Relaxed structures: LaFe3Ge2

One point defect at a time was put into LaFe3Ge2: La-on-Fe antisite (7-fold site); N interstitial; O interstitial. The perfect cell has 36 atoms. Its lattice was held, and the atoms relaxed.

LaFe3Ge2 (P63/mmc), spin-polarized, relaxed in r2SCAN:
{"group": "P6_3/mmc", "cell": {"a": 4.062, "c": 14.516}, "sites": [["Fe", "2a", 0, 0, 0], ["Fe", "4f", "1/3", "2/3", 0.5637], ["Ge", "4f", "1/3", "2/3", 0.107], ["La", "2b", 0, 0, 0.25]]}

LaFe3Ge2 (P63/mmc), spin-polarized, relaxed in r2SCAN+rVV10:
{"group": "P6_3/mmc", "cell": {"a": 4.048, "c": 14.428}, "sites": [["Fe", "2a", 0, 0, 0], ["Fe", "4f", "1/3", "2/3", 0.5639], ["Ge", "4f", "1/3", "2/3", 0.1072], ["La", "2b", 0, 0, 0.25]]}

A neutral La-on-Fe antisite (7-fold site) in LaFe3Ge2 (P63/mmc), 36-atom cell, spin-polarized, relaxed in r2SCAN:
{"group": "P31m", "cell": {"a": 7.036, "c": 14.516}, "sites": [["Fe", "1a", 0, 0, 0.4353], ["Fe", "2b", "1/3", "2/3", 0.0511], ["Fe", "2b", "1/3", "2/3", 0.4407], ["Fe", "3c", 0, 0.3341, 0.934], ["Fe", "3c", 0, 0.3342, 0.5662], ["Fe", "3c", 0, 0.6597, 0.9818], ["Fe", "3c", 0, 0.6679, 0.5027], ["Ge", "1a", 0, 0, 0.6064], ["Ge", "1a", 0, 0, 0.8886], ["Ge", "2b", "1/3", "2/3", 0.6092], ["Ge", "2b", "1/3", "2/3", 0.8842], ["Ge", "3c", 0, 0.3383, 0.398], ["Ge", "3c", 0, 0.4016, 0.1084], ["La", "1a", 0, 0, 0.0921], ["La", "3c", 0, 0.6675, 0.2638], ["La", "3c", 0, 0.6696, 0.7475]]}

A neutral La-on-Fe antisite (7-fold site) in LaFe3Ge2 (P63/mmc), 36-atom cell, spin-polarized, relaxed in PBEsol:
{"group": "P31m", "cell": {"a": 6.919, "c": 13.943}, "sites": [["Fe", "1a", 0, 0, 0.4348], ["Fe", "2b", "1/3", "2/3", 0.0506], ["Fe", "2b", "1/3", "2/3", 0.4417], ["Fe", "3c", 0, 0.3348, 0.5639], ["Fe", "3c", 0, 0.335, 0.9376], ["Fe", "3c", 0, 0.6674, 0.9794], ["Fe", "3c", 0, 0.6688, 0.5035], ["Ge", "1a", 0, 0, 0.6046], ["Ge", "1a", 0, 0, 0.8877], ["Ge", "2b", "1/3", "2/3", 0.6089], ["Ge", "2b", "1/3", "2/3", 0.8834], ["Ge", "3c", 0, 0.3383, 0.3981], ["Ge", "3c", 0, 0.4036, 0.1086], ["La", "1a", 0, 0, 0.0969], ["La", "3c", 0, 0.669, 0.265], ["La", "3c", 0, 0.6705, 0.7461]]}

A neutral La-on-Fe antisite (7-fold site) in LaFe3Ge2 (P63/mmc), 36-atom cell, spin-polarized, relaxed in r2SCAN+rVV10:
{"group": "P31m", "cell": {"a": 7.012, "c": 14.428}, "sites": [["Fe", "1a", 0, 0, 0.4348], ["Fe", "2b", "1/3", "2/3", 0.0515], ["Fe", "2b", "1/3", "2/3", 0.4402], ["Fe", "3c", 0, 0.3343, 0.5662], ["Fe", "3c", 0, 0.3343, 0.9341], ["Fe", "3c", 0, 0.6605, 0.9824], ["Fe", "3c", 0, 0.668, 0.5025], ["Ge", "1a", 0, 0, 0.6062], ["Ge", "1a", 0, 0, 0.889], ["Ge", "2b", "1/3", "2/3", 0.6093], ["Ge", "2b", "1/3", "2/3", 0.8842], ["Ge", "3c", 0, 0.3384, 0.3976], ["Ge", "3c", 0, 0.4008, 0.1086], ["La", "1a", 0, 0, 0.0935], ["La", "3c", 0, 0.668, 0.2631], ["La", "3c", 0, 0.6698, 0.7476]]}

A neutral N interstitial in LaFe3Ge2 (P63/mmc), 36-atom cell, spin-polarized, relaxed in r2SCAN:
{"group": "P31m", "cell": {"a": 7.036, "c": 14.516}, "sites": [["Fe", "1a", 0, 0, 0.0585], ["Fe", "1a", 0, 0, 0.4247], ["Fe", "2b", "1/3", "2/3", 0.0603], ["Fe", "2b", "1/3", "2/3", 0.4405], ["Fe", "3c", 0, 0.3323, 0.9329], ["Fe", "3c", 0, 0.3354, 0.5666], ["Fe", "3c", 0, 0.6666, 0.9968], ["Fe", "3c", 0, 0.6698, 0.5018], ["Ge", "1a", 0, 0, 0.6006], ["Ge", "1a", 0, 0, 0.8885], ["Ge", "2b", "1/3", "2/3", 0.6089], ["Ge", "2b", "1/3", "2/3", 0.8905], ["Ge", "3c", 0, 0.3373, 0.1033], ["Ge", "3c", 0, 0.3494, 0.3996], ["La", "3c", 0, 0.668, 0.7488], ["La", "3c", 0, 0.6792, 0.2516], ["N", "1a", 0, 0, 0.2953]]}

A neutral N interstitial in LaFe3Ge2 (P63/mmc), 36-atom cell, spin-polarized, relaxed in PBEsol:
{"group": "P31m", "cell": {"a": 6.919, "c": 13.943}, "sites": [["Fe", "1a", 0, 0, 0.054], ["Fe", "1a", 0, 0, 0.4285], ["Fe", "2b", "1/3", "2/3", 0.0589], ["Fe", "2b", "1/3", "2/3", 0.4417], ["Fe", "3c", 0, 0.3331, 0.9352], ["Fe", "3c", 0, 0.3352, 0.5638], ["Fe", "3c", 0, 0.6662, 0.9965], ["Fe", "3c", 0, 0.6711, 0.5044], ["Ge", "1a", 0, 0, 0.6061], ["Ge", "1a", 0, 0, 0.8883], ["Ge", "2b", "1/3", "2/3", 0.6098], ["Ge", "2b", "1/3", "2/3", 0.8902], ["Ge", "3c", 0, 0.334, 0.1033], ["Ge", "3c", 0, 0.3509, 0.3967], ["La", "3c", 0, 0.6679, 0.7491], ["La", "3c", 0, 0.676, 0.2492], ["N", "1a", 0, 0, 0.2999]]}

A neutral N interstitial in LaFe3Ge2 (P63/mmc), 36-atom cell, spin-polarized, relaxed in r2SCAN+rVV10:
{"group": "P31m", "cell": {"a": 7.012, "c": 14.428}, "sites": [["Fe", "1a", 0, 0, 0.0587], ["Fe", "1a", 0, 0, 0.4252], ["Fe", "2b", "1/3", "2/3", 0.0607], ["Fe", "2b", "1/3", "2/3", 0.4402], ["Fe", "3c", 0, 0.3324, 0.9329], ["Fe", "3c", 0, 0.3353, 0.5665], ["Fe", "3c", 0, 0.6666, 0.9969], ["Fe", "3c", 0, 0.6697, 0.5018], ["Ge", "1a", 0, 0, 0.6013], ["Ge", "1a", 0, 0, 0.8884], ["Ge", "2b", "1/3", "2/3", 0.6089], ["Ge", "2b", "1/3", "2/3", 0.8904], ["Ge", "3c", 0, 0.337, 0.1036], ["Ge", "3c", 0, 0.3488, 0.3991], ["La", "3c", 0, 0.6681, 0.7488], ["La", "3c", 0, 0.678, 0.2513], ["N", "1a", 0, 0, 0.2957]]}

A neutral O interstitial in LaFe3Ge2 (P63/mmc), 36-atom cell, spin-polarized, relaxed in r2SCAN (doubtful: the cell's symmetry or starting geometry may have kept it from a lower structure):
{"group": "P31m", "cell": {"a": 7.036, "c": 14.516}, "sites": [["Fe", "1a", 0, 0, 0.0663], ["Fe", "1a", 0, 0, 0.4345], ["Fe", "2b", "1/3", "2/3", 0.0597], ["Fe", "2b", "1/3", "2/3", 0.4416], ["Fe", "3c", 0, 0.334, 0.9335], ["Fe", "3c", 0, 0.3341, 0.5677], ["Fe", "3c", 0, 0.6692, 0.9989], ["Fe", "3c", 0, 0.6692, 0.5023], ["Ge", "1a", 0, 0, 0.6078], ["Ge", "1a", 0, 0, 0.8931], ["Ge", "2b", "1/3", "2/3", 0.6103], ["Ge", "2b", "1/3", "2/3", 0.8909], ["Ge", "3c", 0, 0.3448, 0.1024], ["Ge", "3c", 0, 0.3451, 0.3988], ["La", "3c", 0, 0.6686, 0.7506], ["La", "3c", 0, 0.6778, 0.2506], ["O", "1a", 0, 0, 0.2511]]}

A neutral O interstitial in LaFe3Ge2 (P63/mmc), 36-atom cell, spin-polarized, relaxed in r2SCAN+rVV10 (doubtful: the cell's symmetry or starting geometry may have kept it from a lower structure):
{"group": "P31m", "cell": {"a": 7.012, "c": 14.428}, "sites": [["Fe", "1a", 0, 0, 0.0675], ["Fe", "1a", 0, 0, 0.4334], ["Fe", "2b", "1/3", "2/3", 0.06], ["Fe", "2b", "1/3", "2/3", 0.4412], ["Fe", "3c", 0, 0.3343, 0.9336], ["Fe", "3c", 0, 0.3343, 0.5676], ["Fe", "3c", 0, 0.6694, 0.9991], ["Fe", "3c", 0, 0.6694, 0.5021], ["Ge", "1a", 0, 0, 0.6075], ["Ge", "1a", 0, 0, 0.8935], ["Ge", "2b", "1/3", "2/3", 0.6103], ["Ge", "2b", "1/3", "2/3", 0.8909], ["Ge", "3c", 0, 0.3449, 0.1029], ["Ge", "3c", 0, 0.345, 0.3984], ["La", "3c", 0, 0.669, 0.7506], ["La", "3c", 0, 0.6765, 0.2506], ["O", "1a", 0, 0, 0.2509]]}
